Monoclinic In2BiSbTe4 from first principles

The starting structure is a calculated one from the Alexandria database (agm004834214).

How was it computed?
The geometry is from r2SCAN (500 eV cutoff) under symmetry constraints. Values from the hybrid HISS, PBEsol and the machine-learned potential PET-OMAD-S follow a separate relaxation.

Computing times, on virtual CPUs of a shared AMD EPYC server
Method | k-points | One run
r2SCAN | 4×6×3 | 68 s on 1 CPU
PBEsol | 4×6×3 | 44 s on 1 CPU
r2SCAN+SOC | 4×6×3 | 89 s on 2 CPUs
HISS | 2×4×2 | 98 s on 1 CPU
PET-OMAD-S | n/a | under 1 s on 1 CPU
One run is the wall time to compute the 8-atom cell from scratch, at fixed geometry with those k-points, plus any analysis of its bands, orbitals and charges, which differs between methods. Semilocal runs correct the energies, forces and stresses of HISS for a coarse k-mesh, and a single run's time leaves them out.

Spin-orbit coupling is left out of the properties listed below, though the crystal holds Bi, Sb and Te. HISS is a doubly range-separated hybrid on PBE, with exact exchange only at middle range.

Where are the atoms?
The crystal is monoclinic (P2/m). Its primitive cell in fractional coordinates:
a, b, c = 7.821, 4.505, 7.902 Å; α, β, γ = 90°, 109.14°, 90°
In 0 0.5 0.5
In 0.5 0 0.5
Sb 0.5 0.5 0
Te 0.2585 0 0.7626
Te 0.7415 0 0.2374
Te 0.2504 0.5 0.2401
Te 0.7496 0.5 0.7599
Bi 0 0 0

In has 6 Te at 3.23 to 3.27 Å; Bi has 6 Te at 3.17 to 3.18 Å; Sb has 6 Te at 3.14 Å.

What is known of its stability?
At 0 K, r2SCAN finds a vibration that is very soft or unstable, though PBEsol finds no imaginary vibration at the zone centre.

What does the calculation predict?
Property | r2SCAN | HISS | PBEsol | PET-OMAD-S
Band gap (eV) | 0.00 | 0.16 | 0.00 | n/a
Formation energy (eV/atom) | −0.244 | n/a | −0.203 | −0.200
Volume per atom (Å³) | 32.88 | 32.75 | 31.47 | 31.20
Bulk modulus (GPa) | n/a | n/a | 37 | 39
Shear modulus (GPa) | n/a | n/a | 24 | 18
Debye temperature from elasticity (K) | n/a | n/a | 192 | 167
Highest TO phonon at Γ (cm⁻¹) | 115 | n/a | 117 | 122

It has no band gap in r2SCAN. The hybrid HSE06 in a DFT program has no result, as its relaxation didn't settle in 14 steps.